Relaxed structures: MgZnS2

The Mg and Zn atoms of MgZnS2 were arranged in different patterns on the sites that they share. All patterns used one cell of 16 atoms with 8 of these sites, and the atoms and the lattice relaxed.

MgZnS2 (P1), Cm order, relaxed in HSE06 (VASP):
16
Lattice="6.4939 1.9559 -0.0004 0.0003 7.8228 -0.0007 -1.1703 -3.9121 6.6929" pbc="T T T"
Mg 0 0 0.004
Mg 0 3.911 0.004
S 0.585 1.956 1.325
S 0.585 5.867 1.324
Mg 2.987 1.955 1.737
Mg 2.987 5.867 1.736
S 3.632 0 3.031
S 3.632 3.911 3.031
Zn -0.532 -1.956 3.393
Zn -0.532 1.955 3.393
S 0.071 0 4.584
S 0.071 3.911 4.584
Zn 2.387 0 5.03
Zn 2.387 3.911 5.03
S 2.925 -1.955 6.248
S 2.925 1.956 6.248

MgZnS2 (P1), Cm order, relaxed in PBEsol (VASP):
16
Lattice="6.4501 1.9396 0.004 -0.0005 7.7602 0.0004 -1.1578 -3.8797 6.6588" pbc="T T T"
S 0.571 1.941 1.331
S 0.571 5.821 1.332
Mg 2.97 1.94 1.737
Mg 2.97 5.82 1.737
S 3.626 0 3.042
S 3.625 3.88 3.042
Zn -0.521 -1.94 3.382
Zn -0.521 1.94 3.382
S 0.085 0 4.547
S 0.085 3.88 4.547
Zn 2.372 0 5.002
Zn 2.371 3.88 5.002
S 2.892 -1.94 6.203
S 2.892 1.94 6.203
Mg 5.287 1.941 6.656
Mg 5.287 5.821 6.656

MgZnS2 (P1), Cm order, relaxed in r2SCAN (VASP):
16
Lattice="6.4714 1.9474 0.001 -0.0009 7.7926 0.0006 -1.1646 -3.8956 6.6717" pbc="T T T"
Mg 6.47 5.841 0.002
Mg 6.469 9.737 0.002
S 0.579 1.946 1.327
S 0.578 5.842 1.327
Mg 2.977 1.949 1.735
Mg 2.977 5.845 1.735
S 3.626 0 3.031
S 3.626 3.897 3.032
Zn -0.529 -1.948 3.385
Zn -0.529 1.948 3.386
S 0.077 0 4.564
S 0.076 3.897 4.564
Zn 2.379 0.003 5.012
Zn 2.379 3.899 5.012
S 2.91 -1.946 6.222
S 2.91 1.95 6.223

MgZnS2 (Pm), relaxed in HSE06 (VASP):
{"group": "Pm", "cell": {"a": 3.913, "b": 3.913, "c": 5.554, "beta": 90.01}, "sites": [["Mg", "1a", 0.9982, 0, 0.9997], ["S", "1a", 0.4982, 0, 0.739], ["S", "1b", 0.9982, 0.5, 0.2605], ["Zn", "1b", 0.4983, 0.5, 0.4997]]}

MgZnS2 (Pm), relaxed in PBEsol (VASP):
{"group": "Pm", "cell": {"a": 3.882, "b": 3.883, "c": 5.531, "beta": 90.0}, "sites": [["Mg", "1b", 0.0017, 0.5, 0.9997], ["S", "1a", 0.0018, 0, 0.2639], ["S", "1b", 0.5017, 0.5, 0.7356], ["Zn", "1a", 0.5019, 0, 0.4997]]}

MgZnS2 (Pm), relaxed in r2SCAN (VASP):
{"group": "Pm", "cell": {"a": 3.898, "b": 3.898, "c": 5.538, "beta": 90.02}, "sites": [["Mg", "1b", 0.9986, 0.5, 0.0003], ["S", "1a", 0.9981, 0, 0.7381], ["S", "1b", 0.4987, 0.5, 0.2624], ["Zn", "1a", 0.4976, 0, 0.5003]]}

MgZnS2 (Cc), relaxed in HSE06 (VASP):
{"group": "Cc", "cell": {"a": 13.56, "b": 7.839, "c": 6.782, "beta": 109.4}, "sites": [["Mg", "4a", 0.1273, 0.1282, 0.5058], ["Mg", "4a", 0.3748, 0.3732, 0.4989], ["S", "4a", 0.1846, 0.3806, 0.3648], ["S", "4a", 0.1921, 0.1299, 0.8871], ["S", "4a", 0.4373, 0.3692, 0.88], ["S", "4a", 0.4397, 0.1189, 0.3719], ["Zn", "4a", 0.1247, 0.3775, 0.9963], ["Zn", "4a", 0.3772, 0.1232, 0.0032]]}

MgZnS2 (Cc), relaxed in PBEsol (VASP):
{"group": "Cc", "cell": {"a": 13.458, "b": 7.794, "c": 6.736, "beta": 109.33}, "sites": [["Mg", "4a", 0.1278, 0.1292, 0.5071], ["Mg", "4a", 0.3747, 0.3724, 0.4983], ["S", "4a", 0.1835, 0.3827, 0.3615], ["S", "4a", 0.1931, 0.1313, 0.8902], ["S", "4a", 0.437, 0.3673, 0.8812], ["S", "4a", 0.44, 0.1168, 0.3707], ["Zn", "4a", 0.1243, 0.3777, 0.9952], ["Zn", "4a", 0.3774, 0.1226, 0.004]]}

MgZnS2 (Cc), relaxed in r2SCAN (VASP):
{"group": "Cc", "cell": {"a": 13.51, "b": 7.814, "c": 6.758, "beta": 109.38}, "sites": [["Mg", "4a", 0.1276, 0.1288, 0.5062], ["Mg", "4a", 0.3749, 0.373, 0.4991], ["S", "4a", 0.1843, 0.3816, 0.3634], ["S", "4a", 0.1925, 0.1305, 0.8883], ["S", "4a", 0.4373, 0.3682, 0.8809], ["S", "4a", 0.4397, 0.118, 0.3713], ["Zn", "4a", 0.1244, 0.3778, 0.9956], ["Zn", "4a", 0.377, 0.1229, 0.0033]]}

MgZnS2 (P1), P1 order, relaxed in PBEsol (VASP):
16
Lattice="6.4505 1.9544 -0.0067 -0.0027 7.7772 -0.0039 -1.159 -3.8998 6.6489" pbc="T T T"
S 0.634 1.943 1.319
S 0.567 5.831 1.301
Zn 2.954 1.945 1.68
Mg 2.951 5.833 1.676
S 3.595 0.054 2.882
S 3.559 3.837 2.937
Zn -0.577 1.937 3.316
Zn -0.578 5.828 3.313
S -0.046 -0.007 4.493
S 0.021 3.885 4.493
Mg 2.327 -0.003 4.943
Zn 2.327 3.888 4.942
S 2.862 -1.999 6.237
S 2.893 1.996 6.175
Mg 5.277 -1.947 6.638
Mg 5.273 1.94 6.639

MgZnS2 (P1), P1 order, relaxed in r2SCAN (VASP):
16
Lattice="6.4717 1.9592 -0.0076 -0.0047 7.8031 -0.0016 -1.1633 -3.9105 6.6629" pbc="T T T"
S 0.63 1.952 1.312
S 0.568 5.852 1.298
Zn 2.963 1.947 1.68
Mg 2.954 5.855 1.677
S 3.595 0.047 2.891
S 3.564 3.857 2.936
Zn 5.889 0.008 3.315
Zn 5.887 3.907 3.315
S -0.042 -0.003 4.511
S 0.018 3.901 4.514
Mg 2.334 -0.003 4.958
Zn 2.34 3.894 4.959
S 2.883 -2 6.245
S 2.907 1.992 6.197
Mg 5.296 -1.952 6.653
Mg 5.29 1.95 6.653
